Relaxed structures: MgMoO4

In MgMoO4, one Mg atom in 4 (site 2 of 2) was replaced by Ti or Zn. All runs used one cell of 24 atoms, in which the atoms and the lattice relaxed.

Ti substituting for Mg (site 2 of 2) in MgMoO4 (C2/m), 1 in 4, spin-polarized, relaxed in r2SCAN (VASP):
24
Lattice="5.118 -4.6231 -0.0836 5.118 4.6231 -0.0836 -2.051 0 6.7696" pbc="T T T"
O 6.415 -1.435 0.097
O 6.415 1.435 0.097
O 1.357 0 0.315
Mo 7.29 0 0.53
O 4.951 -3.216 1.952
O 4.951 3.216 1.952
O 7.512 0 2.286
Ti 1.336 0 2.407
O 2.789 -1.339 2.587
O 2.789 1.339 2.587
Mo 4.083 -2.329 3.297
Mo 4.083 2.329 3.297
O 5.331 -1.336 4.004
O 5.331 1.336 4.004
O 0.825 0 4.245
Mg 6.869 0 4.217
O 3.284 -3.21 4.659
O 3.284 3.21 4.659
Mo 0.929 0 6.08
O 6.823 0 6.351
O 1.693 -1.512 6.511
O 1.693 1.512 6.511
Mg 3.068 -2.972 6.677
Mg 3.068 2.972 6.677

Ti substituting for Mg (site 2 of 2) in MgMoO4 (C2/m), 1 in 4, spin-polarized, relaxed in PBEsol (VASP):
24
Lattice="5.1123 -4.6149 -0.0876 5.1123 4.6149 -0.0876 -2.054 0 6.7765" pbc="T T T"
O 6.425 -1.438 0.094
O 6.425 1.438 0.094
O 1.35 0 0.287
Mo 7.293 0 0.53
O 4.964 -3.223 1.959
O 4.964 3.223 1.959
O 7.52 0 2.285
Ti 1.342 0 2.379
O 2.76 -1.336 2.596
O 2.76 1.336 2.596
Mo 4.068 -2.33 3.296
Mo 4.068 2.33 3.296
O 5.309 -1.328 3.999
O 5.309 1.328 3.999
O 0.81 0 4.249
Mg 6.854 0 4.213
O 3.271 -3.207 4.665
O 3.271 3.207 4.665
Mo 0.892 0 6.057
O 6.817 0 6.357
O 1.705 -1.468 6.525
O 1.705 1.468 6.525
Mg 3.056 -2.957 6.684
Mg 3.056 2.957 6.684

Zn substituting for Mg (site 2 of 2) in MgMoO4 (C2/m), 1 in 4, relaxed in r2SCAN (VASP):
24
Lattice="5.1456 -4.6266 -0.0567 5.1456 4.6266 -0.0567 -2.0262 0 6.7531" pbc="T T T"
Mg 5.147 -2.974 -0.056
Mg 5.147 2.974 -0.056
O 6.469 -1.447 0.115
O 6.469 1.447 0.115
O 1.359 0 0.234
Mo 7.325 0 0.558
O 4.953 -3.215 1.98
O 4.953 3.215 1.98
O 7.519 0 2.31
Zn 1.357 0 2.407
O 2.893 -1.337 2.597
O 2.893 1.337 2.597
Mo 4.135 -2.323 3.322
Mo 4.135 2.323 3.322
O 5.382 -1.339 4.037
O 5.382 1.339 4.037
Mg 6.924 0 4.247
O 0.734 0 4.336
O 3.301 -3.213 4.654
O 3.301 3.213 4.654
Mo 0.942 0 6.088
O 6.896 0 6.387
O 1.795 -1.45 6.528
O 1.795 1.45 6.528

Zn substituting for Mg (site 2 of 2) in MgMoO4 (C2/m), 1 in 4, relaxed in PBEsol (VASP):
24
Lattice="5.1422 -4.6341 -0.0545 5.1422 4.6341 -0.0545 -2.022 0 6.7564" pbc="T T T"
Mg 5.147 -2.977 -0.052
Mg 5.147 2.977 -0.052
O 6.467 -1.444 0.116
O 6.467 1.444 0.116
O 1.357 0 0.235
Mo 7.325 0 0.563
O 4.955 -3.223 1.988
O 4.955 3.223 1.988
O 7.518 0 2.313
Zn 1.357 0 2.407
O 2.891 -1.339 2.597
O 2.891 1.339 2.597
Mo 4.13 -2.328 3.324
Mo 4.13 2.328 3.324
O 5.368 -1.338 4.041
O 5.368 1.338 4.041
O 0.741 0 4.339
Mg 6.917 0 4.253
O 3.298 -3.219 4.657
O 3.298 3.219 4.657
Mo 0.944 0 6.091
O 6.9 0 6.396
O 1.798 -1.448 6.536
O 1.798 1.448 6.536
